Cr3Mo3CN5 (P3m1)

Cr3Mo3CN5 was derived from Ti3Mo3CN5 (P3m1; itself made from TiN by substitution) by replacing Ti by Cr.

Method
We optimised the atoms and lattice with plane-wave PBE in VASP, keeping the symmetry. For comparison we relaxed it with the machine-learned potential MACE-MPA-0.

Computing times, on virtual CPUs of a shared server
Method | k-points | One run
PBE (VASP) | 11×11×2 | 3.5 min on 6 CPUs
MACE-MPA-0 | n/a | under 1 s on 1 CPU
One run is the wall time to compute the 12-atom cell from scratch, at fixed geometry with those k-points, plus any analysis of its bands, orbitals and charges, which differs between methods.

A machine-learned potential finds that this structure, once disturbed, distorts and gains at least 67 meV per atom. The formation energy's elemental references include diamond-cubic C. The density of states is a broadened average over interpolated bands, and can be 20% or more from the value at the Fermi level itself. The spins were started parallel, and another order may lie lower.

Structure
Trigonal, P3m1 (No. 156), with a = 2.973 Å, c = 15.076 Å
C 1c (2/3, 1/3, 0.0720)
N 1a (0, 0, 0.2506), 1b (1/3, 2/3, 0.4293), 1c (2/3, 1/3, 0.5844), 1a (0, 0, 0.7388), 1b (1/3, 2/3, 0.9163)
Cr 1a (0, 0, 0.0060), 1a (0, 0, 0.5060), 1b (1/3, 2/3, 0.6692)
Mo 1b (1/3, 2/3, 0.1555), 1c (2/3, 1/3, 0.3416), 1c (2/3, 1/3, 0.8303)

Properties
Property | Method and value
Formation energy (eV/atom) | PBE gives −0.206, MACE-MPA-0 gives −0.248
Spin moment per atom (μB) | PBE gives 0.59
Volume per atom (Å³) | PBE gives 9.62, MACE-MPA-0 gives 9.58
Density of states within 0.4 eV of E_F (states/eV per atom) | PBE gives 0.66

It has no band gap in PBE, and the states at the Fermi level are mainly Mo d and Cr d.

Stability
At 0 K, MACE-MPA-0 finds it unstable, with imaginary vibration at the zone centre (down to 121i cm⁻¹).